Relaxed structures: MgGeO3

In MgGeO3, one Mg atom in 6 was replaced by Sn, Te or Pb. All runs used one cell of 30 atoms, in which the atoms and the lattice relaxed.

Sn substituting for Mg in MgGeO3 (Cmcm), 1 in 6, relaxed in PBEsol:
{"group": "Amm2", "cell": {"a": 7.06, "b": 8.62, "c": 9.577}, "sites": [["Ge", "4c", 0.2479, 0, 0.3355], ["Ge", "8f", 0.2446, 0.1656, 0.8313], ["Mg", "2a", 0, 0, 0.594], ["Mg", "4d", 0, 0.1702, 0.1017], ["Mg", "4e", 0.5, 0.1623, 0.5696], ["O", "2a", 0, 0, 0.2521], ["O", "2b", 0.5, 0, 0.4135], ["O", "4c", 0.1894, 0, 0.9608], ["O", "4c", 0.3093, 0, 0.7031], ["O", "4d", 0, 0.1611, 0.7513], ["O", "4e", 0.5, 0.1756, 0.9056], ["O", "8f", 0.1917, 0.1661, 0.4653], ["O", "8f", 0.2939, 0.1736, 0.2069], ["Sn", "2b", 0.5, 0, 0.071]]}

Pb substituting for Mg in MgGeO3 (Cmcm), 1 in 6, relaxed in PBEsol:
30
Lattice="4.3245 -4.8309 0.0208 -4.3047 -4.8132 0.0034 -0.0142 0.0178 -7.0945" pbc="T T T"
O -0.09 -3.581 -6.799
O 2.896 -3.615 -6.796
O -2.869 -3.548 -6.662
Mg -1.511 -2.209 -5.609
O 1.428 -5.57 -5.314
O -1.317 -5.454 -5.293
Pb 1.42 -2.355 -5.302
O -0.144 -0.639 -5.333
Mg 0.045 -7.05 -5.056
O -2.902 -3.547 -3.938
O -0.024 -3.622 -3.795
O 2.943 -3.603 -3.809
Ge 1.447 -4.852 -3.489
Ge -1.46 -4.769 -3.515
Ge 4.311 -4.828 -3.485
O 0.02 -6.104 -3.122
O 2.868 -6.082 -3.099
O -2.885 -6.007 -3.094
Mg 1.455 -7.372 -1.863
O -1.482 -4.03 -1.773
Mg -0.021 -2.599 -1.774
O 0.055 -8.854 -1.738
Mg -1.389 -7.417 -1.681
O 1.443 -4.052 -1.75
O -0.015 -6.078 -0.424
O 2.873 -6.109 -0.405
O -2.874 -6.02 -0.436
Ge 0.036 -9.594 0.004
Ge 1.429 -4.877 -0.033
Ge -1.445 -4.816 -0.027
